Crystal record: LuCo4Ni (P-6m2)

LuCo4Ni was derived from YCo4Ni (P-6m2; itself made from YCo5 by substitution) by replacing Y by Lu.

Method
The geometry is from PBE (VASP, 500 eV cutoff) under symmetry constraints. Values from the machine-learned potential MACE-MPA-0 follow a separate relaxation.

Computing times, on virtual CPUs of a shared server
Method | k-points | One run
PBE (VASP) | 9×9×9 | 1.9 min on 8 CPUs
MACE-MPA-0 | n/a | under 1 s on 1 CPU
One run is the wall time to compute the 6-atom cell from scratch, at fixed geometry with those k-points, plus any analysis of its bands, orbitals and charges, which differs between methods.

The density of states is a broadened average over interpolated bands, and can be 20% or more from the value at the Fermi level itself. The spins were started parallel, and another order may lie lower. The k-mesh alone can make changes of about 3% in the density of states, so its trend here is hardly resolved.

Structure
The crystal is hexagonal, P-6m2 (No. 187), with a = 4.840 Å, c = 3.962 Å. Its sites are Co 1c (1/3, 2/3, 0), 3k (0.5003, 0.0007, 1/2); Ni 1e (2/3, 1/3, 0); Lu 1a (0, 0, 0).

Stability
At 0 K, MACE-MPA-0 finds no imaginary vibration in a supercell of 48 atoms.

Properties
Property | PBE | MACE-MPA-0
Formation energy (eV/atom) | −0.163 | −0.171
Spin moment per atom (μB) | 0.99 | n/a
Volume per atom (Å³) | 13.39 | 13.48
Bulk modulus (GPa) | n/a | 165
Density of states at E_F (states/eV per atom) | 1.40 | n/a

It has no band gap in PBE, and the states at the Fermi level are mainly Co d.